Crystal record: Ca2NiNbO6 (P21/m)

The starting structure is that of Ca2VTaO6 (P21/m), with V replaced by Ni, and Ta replaced by Nb.

Method
VASP relaxed the atoms and the lattice in PBE+U, with PBE PAW potentials (O, Ca_pv, Ni_pv, Nb_pv), a 520 eV cutoff, Gaussian smearing of 0.05 eV, U = 6.2 eV on Ni d and 4×3×4 k-points along the computed cell's own vectors. r2SCAN was run once at that geometry, with no U, from the same starting spins. The spins are collinear and spin–orbit coupling is left out, so no moment has an orbital part. An atom's moment is the part within a sphere round it, so the atoms' moments needn't add up to the cell's. In a test, such moments on V to Ni lay typically 0.2 to 0.4 μB from measured ordered moments. In a test, a search of spin orders like the one below ended with antiparallel spins for three in four known antiferromagnets, and with parallel ones for seven in eight ferromagnets.

Computing times, on virtual CPUs of a shared Intel Xeon server
Method | k-points | Work | Runs | Total CPU time
PBE+U (VASP) | 4×3×4 | 1 cell of 20 atoms, relaxed | 12 | 7.1 h
r2SCAN (VASP) | 4×3×4 | 1 cell of 20 atoms, fixed geometry | 1 | 41 min
A total includes any relaxation, mostly from another method's geometry, and further runs for band edges, spin states, other properties or references, whose cells and meshes can differ.

In a metal, r2SCAN tends to overstate moments. The PBE+U formation energy is against the pure elements, each relaxed by the same method but with no U on Ni. It includes the fitted corrections of Wang et al. (2021) that the Materials Project uses: −0.687 eV for each O and −2.541 eV for each Ni. In a test on known compounds, such values lay typically 0.05 eV per atom from measured enthalpies, and over 0.18 in one case of ten. It doesn't show whether the crystal is stable against other compounds.

Structure
The crystal is monoclinic (P21/m). Its 20-atom cell in JSON:
{"lattice_angstrom": [[5.4611, 0.0, -0.0093], [0.0, 7.7643, 0.0], [-0.0229, 0.0, 5.6348]], "species": ["O", "O", "O", "O", "O", "O", "O", "O", "O", "O", "O", "O", "Ca", "Ca", "Ca", "Ca", "Ni", "Ni", "Nb", "Nb"], "fractional": [[0.201, 0.4494, 0.7886], [0.7088, 0.5468, 0.7026], [0.799, 0.5506, 0.2114], [0.2912, 0.0468, 0.2974], [0.9027, 0.25, 0.468], [0.2912, 0.4532, 0.2974], [0.7088, 0.9532, 0.7026], [0.201, 0.0506, 0.7886], [0.4022, 0.75, 0.0316], [0.799, 0.9494, 0.2114], [0.5978, 0.25, 0.9684], [0.0973, 0.75, 0.532], [0.9821, 0.75, 0.9558], [0.5131, 0.75, 0.4333], [0.4869, 0.25, 0.5667], [0.0179, 0.25, 0.0442], [0.5, 0.0, 0.0], [0.5, 0.5, 0.0], [0.0, 0.0, 0.5], [0.0, 0.5, 0.5]]}

Spin moments in μB, in the same order of atoms:
PBE+U: −0.04 −0.05 −0.04 −0.05 −0.01 −0.05 −0.05 −0.04 −0.29 −0.04 −0.29 −0.01 0.00 0.00 0.00 0.00 1.54 1.54 0.04 0.04
r2SCAN: 0.00 0.00 0.00 0.00 0.00 0.00 0.00 0.00 −0.13 0.00 −0.13 0.00 0.00 0.00 0.00 0.00 1.11 1.11 0.05 0.05

Results
Net spin moment of the 20-atom cell: PBE+U gives 2.00 μB, r2SCAN gives 2.00 μB
Formation energy: PBE+U gives −2.722 eV/atom
Volume: PBE+U gives 11.95 Å³ per atom

In PBE+U the state given has parallel spins, and no gap or one of under 0.1 eV. Its spins started with sizes of 1 μB on Ni and 0.6 μB on Nb. The crystal was first relaxed from a start with parallel spins, and one other pattern of signs was then tried at that geometry. The first state is the one given. The other had antiparallel spins that cancel, and lay 397 meV per atom of Ni above it. An order that wasn't tried may lie lower. The relaxation kept the symmetry of the atoms and their starting spins. Any distortions of under 0.02 Å were then averaged out.